Trigonal Y2AlInN4 from first principles

Y2AlInN4 was built from Y2ScInN4 (R3m; itself made from Y3ScN4 by substitution) by replacing Sc by Al.

We optimised the atoms and lattice with plane-wave PBEsol in VASP, keeping the symmetry. We then ran LAK (VASP) and rVV10 (Quantum ESPRESSO) on the result. For comparison we relaxed it with the machine-learned potential MACE-MPA-0+D3(BJ).

Computing times, on virtual CPUs of a shared server
Method | k-points | One run
PBEsol (VASP) | 9×9×9 | not given
rVV10 (Quantum ESPRESSO) | 9×9×9 | 4.5 min on 2 CPUs
LAK (VASP) | 9×9×9 | not given
MACE-MPA-0+D3(BJ) | n/a | under 1 s on 1 CPU
One run is the wall time to compute the 8-atom cell from scratch, at fixed geometry with those k-points, plus any analysis of its bands, orbitals and charges, which differs between methods.

The crystal is trigonal (R3m). Its primitive cell in POSCAR format:
Y2AlInN4
1.0
1.6446 2.8485 0
-1.6446 2.8485 0
0 -1.899 10.5739
N Al Y In
4 1 2 1
Direct
0.3681 0.3681 0.1043
0.1212 0.1212 0.3637
0.6326 0.6326 0.8977
0.8764 0.8764 0.6292
0.0013 0.0013 0.004
0.2557 0.2557 0.7671
0.4984 0.4984 0.4952
0.7463 0.7463 0.2388

Y has 6 N at 2.35 to 2.39 Å; Al has 6 N at 2.17 to 2.21 Å; In has 6 N at 2.31 to 2.37 Å.

Band gap (eV): PBEsol gives 0.94, LAK gives 1.64, rVV10 gives 1.04
Formation energy (eV/atom): PBEsol gives −1.109, MACE-MPA-0+D3(BJ) gives −1.100
Volume per atom (Å³): PBEsol gives 12.38, MACE-MPA-0+D3(BJ) gives 12.50
Bulk modulus (GPa): PBEsol gives 183, MACE-MPA-0+D3(BJ) gives 184
Harmonic-mean electron mass (m_e): PBEsol gives 0.355, LAK gives 0.427
Harmonic-mean hole mass (m_e): PBEsol gives 0.61, LAK gives 0.70
Shear modulus (GPa): PBEsol gives 94, MACE-MPA-0+D3(BJ) gives 90

In PBEsol the gap is indirect; the valence edge is mainly N p; the conduction edge is mainly Y d.

At 0 K, PBEsol finds no imaginary vibration at the zone centre.